Tetragonal PbCuO2 from first principles

PbCuO2 was built from CaCuO2 (P4/mmm) by replacing Ca by Pb.

Method
We optimised the atoms and lattice with plane-wave LDA in GPAW, keeping the symmetry. We then ran r2SCAN (VASP) on the result. For comparison we relaxed it with the machine-learned potential MACE-MPA-0.

Computing times, on virtual CPUs of a shared server
Method | k-points | One run
LDA (GPAW) | 9×9×11 | 3.8 min on 2 CPUs
r2SCAN (VASP) | 9×9×11 | not given
MACE-MPA-0 | n/a | under 1 s on 1 CPU
One run is the wall time to compute the 4-atom cell from scratch, at fixed geometry with those k-points, plus any analysis of its bands, orbitals and charges, which differs between methods.

A machine-learned potential finds that this structure, once disturbed, distorts and gains at least 50 meV per atom. The Fermi velocity is from interpolated bands, which at times puts it 10 to 20% too low. The density of states is a broadened average over interpolated bands, and can be 20% or more from the value at the Fermi level itself.

Structure
The crystal is tetragonal (P4/mmm). Its primitive cell in extended XYZ format, in Å:
4
Lattice="3.8779 0 0 0 3.8779 0 0 0 3.4492" pbc="T T T"
O 1.939 0 0
O 0 1.939 0
Pb 1.939 1.939 1.725
Cu 0 0 0

Stability
At 0 K, local-orbital AM05 in the program SIESTA finds a vibration that is very soft or unstable.

Properties
Property | Method and value
Formation energy (eV/atom) | LDA gives −0.925, MACE-MPA-0 gives −0.860
Volume per atom (Å³) | LDA gives 12.97, MACE-MPA-0 gives 14.21
Bulk modulus (GPa) | MACE-MPA-0 gives 103
Density of states at E_F (states/eV per atom) | LDA gives 0.34, r2SCAN gives 0.28
Highest phonon at Γ (cm⁻¹) | MACE-MPA-0 gives 453
Mean Fermi velocity (10⁵ m/s) | LDA gives 4.7, r2SCAN gives 5.3

It has no band gap in LDA, and the states at the Fermi level are mainly O p and Cu d.